Relaxed structures: SiO2

The amount of Li in SiO2 was varied, by putting it in place of one Si atom in cells of 48, 24 and 12 atoms. In each cell the atoms and the lattice relaxed.

Li substituting for Si in SiO2 (I-42d), 6.25% Li, spin-polarized, relaxed in r2SCAN (our DFT code):
{"group": "I-4", "cell": {"a": 9.899, "c": 14.995}, "sites": [["Li", "2d", 0, 0.5, 0.75], ["O", "8g", 0.0255, 0.8696, 0.8138], ["O", "8g", 0.0283, 0.8705, 0.3099], ["O", "8g", 0.0579, 0.3802, 0.3123], ["O", "8g", 0.0666, 0.3788, 0.831], ["O", "8g", 0.1066, 0.2013, 0.96], ["O", "8g", 0.1098, 0.7067, 0.4365], ["O", "8g", 0.1389, 0.7027, 0.9283], ["O", "8g", 0.1426, 0.2076, 0.4339], ["Si", "2c", 0, 0.5, 0.25], ["Si", "4e", 0, 0, 0.2483], ["Si", "8g", 0.0017, 0.2506, 0.8838], ["Si", "8g", 0.0158, 0.2526, 0.3735], ["Si", "8g", 0.2429, 0.2568, 0.0066]]}

Li substituting for Si in SiO2 (I-42d), 6.25% Li, spin-polarized, relaxed in PBEsol (our DFT code):
{"group": "I-4", "cell": {"a": 9.95, "c": 15.049}, "sites": [["Li", "2d", 0, 0.5, 0.75], ["O", "8g", 0.0216, 0.8689, 0.8165], ["O", "8g", 0.024, 0.8697, 0.3072], ["O", "8g", 0.0609, 0.3813, 0.312], ["O", "8g", 0.0616, 0.3833, 0.8337], ["O", "8g", 0.1003, 0.2088, 0.9642], ["O", "8g", 0.1019, 0.7099, 0.4373], ["O", "8g", 0.1466, 0.7046, 0.9274], ["O", "8g", 0.1498, 0.2058, 0.4302], ["Si", "2c", 0, 0.5, 0.25], ["Si", "4e", 0, 0, 0.2456], ["Si", "8g", 0.0023, 0.7452, 0.8855], ["Si", "8g", 0.0212, 0.2516, 0.3719], ["Si", "8g", 0.2371, 0.7401, 0.4933]]}

Li substituting for Si in SiO2 (I-42d), 6.25% Li, spin-polarized, relaxed in r2SCANh (our DFT code):
{"group": "I-4", "cell": {"a": 9.904, "c": 14.969}, "sites": [["Li", "2d", 0, 0.5, 0.75], ["O", "8g", 0.0239, 0.8695, 0.8145], ["O", "8g", 0.0263, 0.8706, 0.3091], ["O", "8g", 0.0565, 0.3801, 0.3124], ["O", "8g", 0.0654, 0.38, 0.832], ["O", "8g", 0.1068, 0.2029, 0.9605], ["O", "8g", 0.1099, 0.7093, 0.4361], ["O", "8g", 0.1386, 0.7029, 0.9285], ["O", "8g", 0.1428, 0.2086, 0.4336], ["Si", "2c", 0, 0.5, 0.25], ["Si", "4e", 0, 0, 0.2473], ["Si", "8g", 0.0017, 0.2505, 0.8844], ["Si", "8g", 0.0159, 0.2521, 0.3732], ["Si", "8g", 0.243, 0.7435, 0.4932]]}

Li substituting for Si in SiO2 (I-42d), 6.25% Li, spin-polarized, relaxed in HSE06 (our DFT code):
{"group": "I-4", "cell": {"a": 10.044, "c": 14.998}, "sites": [["Li", "2d", 0, 0.5, 0.75], ["O", "8g", 0.0166, 0.8704, 0.8152], ["O", "8g", 0.0189, 0.8713, 0.3088], ["O", "8g", 0.0504, 0.3796, 0.3125], ["O", "8g", 0.0619, 0.3786, 0.8312], ["O", "8g", 0.1067, 0.2083, 0.9619], ["O", "8g", 0.1105, 0.7169, 0.4358], ["O", "8g", 0.1379, 0.7082, 0.9273], ["O", "8g", 0.1427, 0.2151, 0.4339], ["Si", "2c", 0, 0.5, 0.25], ["Si", "4e", 0, 0, 0.2469], ["Si", "8g", 0.0028, 0.2498, 0.8845], ["Si", "8g", 0.0158, 0.2515, 0.3731], ["Si", "8g", 0.2437, 0.7441, 0.4925]]}

Li substituting for Si in SiO2 (I-42d), 12.5% Li, spin-polarized, relaxed in r2SCAN (our DFT code):
{"group": "I-4", "cell": {"a": 6.982, "c": 15.561}, "sites": [["Li", "2b", 0, 0, 0.5], ["O", "8g", 0.0506, 0.3141, 0.1921], ["O", "8g", 0.0608, 0.8205, 0.4154], ["O", "8g", 0.1053, 0.8435, 0.9404], ["O", "8g", 0.1062, 0.3451, 0.6904], ["Si", "2a", 0, 0, 0], ["Si", "2c", 0, 0.5, 0.25], ["Si", "2d", 0, 0.5, 0.75], ["Si", "8g", 0.2303, 0.252, 0.1324]]}

Li substituting for Si in SiO2 (I-42d), 12.5% Li, spin-polarized, relaxed in PBEsol (our DFT code):
{"group": "I-4", "cell": {"a": 7.024, "c": 15.634}, "sites": [["Li", "2b", 0, 0, 0.5], ["O", "8g", 0.0544, 0.3167, 0.1916], ["O", "8g", 0.0625, 0.8224, 0.4173], ["O", "8g", 0.1051, 0.8443, 0.9401], ["O", "8g", 0.1068, 0.3469, 0.6901], ["Si", "2a", 0, 0, 0], ["Si", "2c", 0, 0.5, 0.25], ["Si", "2d", 0, 0.5, 0.75], ["Si", "8g", 0.2334, 0.2538, 0.1315]]}

Li substituting for Si in SiO2 (I-42d), 12.5% Li, spin-polarized, relaxed in r2SCANh (our DFT code):
{"group": "I-4", "cell": {"a": 6.996, "c": 15.543}, "sites": [["Li", "2b", 0, 0, 0.5], ["O", "8g", 0.0526, 0.3157, 0.1921], ["O", "8g", 0.0644, 0.823, 0.4158], ["O", "8g", 0.1059, 0.8451, 0.9404], ["O", "8g", 0.108, 0.3473, 0.6904], ["Si", "2a", 0, 0, 0], ["Si", "2c", 0, 0.5, 0.25], ["Si", "2d", 0, 0.5, 0.75], ["Si", "8g", 0.2302, 0.2504, 0.1324]]}

Li substituting for Si in SiO2 (I-42d), 25% Li, spin-polarized, relaxed in r2SCAN (our DFT code):
{"group": "P-4", "cell": {"a": 5.21, "c": 8.485}, "sites": [["Li", "1b", 0, 0, 0.5], ["O", "4h", 0.011, 0.7286, 0.3476], ["O", "4h", 0.2478, 0.4867, 0.1079], ["Si", "1c", 0.5, 0.5, 0], ["Si", "2g", 0, 0.5, 0.2201]]}

Li substituting for Si in SiO2 (I-42d), 25% Li, spin-polarized, relaxed in LDA (GPAW):
{"group": "P-4", "cell": {"a": 5.123, "c": 8.479}, "sites": [["Li", "1b", 0, 0, 0.5], ["O", "4h", 0.0438, 0.7319, 0.3485], ["O", "4h", 0.2478, 0.4453, 0.1086], ["Si", "1c", 0.5, 0.5, 0], ["Si", "2g", 0, 0.5, 0.222]]}

Li substituting for Si in SiO2 (I-42d), 25% Li, spin-polarized, relaxed in HSE06 (our DFT code):
{"group": "P-4", "cell": {"a": 5.24, "c": 8.386}, "sites": [["Li", "1b", 0, 0, 0.5], ["O", "4h", 0.0242, 0.729, 0.3489], ["O", "4h", 0.2479, 0.4888, 0.1084], ["Si", "1c", 0.5, 0.5, 0], ["Si", "2g", 0, 0.5, 0.2203]]}
